Relaxed structures: GaAlSe3

In GaAlSe3, every Se atom was replaced by S or Te. Each began in the structure of GaAlSe3, and the atoms and the lattice relaxed within its symmetry.

GaAlS3 (C2/m), relaxed in PBE (GPAW):
{"group": "C2/m", "cell": {"a": 15.532, "b": 3.658, "c": 7.06, "beta": 102.87}, "sites": [["Al", "4i", 0.1626, 0.5, 0.3179], ["Ga", "4i", 0.0869, 0, 0.8033], ["S", "4i", 0.0031, 0.5, 0.2559], ["S", "4i", 0.1734, 0, 0.5627], ["S", "4i", 0.1776, 0, 0.1099]]}

GaAlS3 (C2/m), held on the lattice of GaAlSe3, relaxed in PBE (GPAW):
{"group": "C2/m", "cell": {"a": 16.448, "b": 3.859, "c": 7.467, "beta": 102.8}, "sites": [["Al", "4i", 0.1626, 0.5, 0.3249], ["Ga", "4i", 0.0865, 0, 0.8057], ["S", "4i", 0.0039, 0.5, 0.7454], ["S", "4i", 0.1641, 0, 0.1196], ["S", "4i", 0.1761, 0, 0.5663]]}
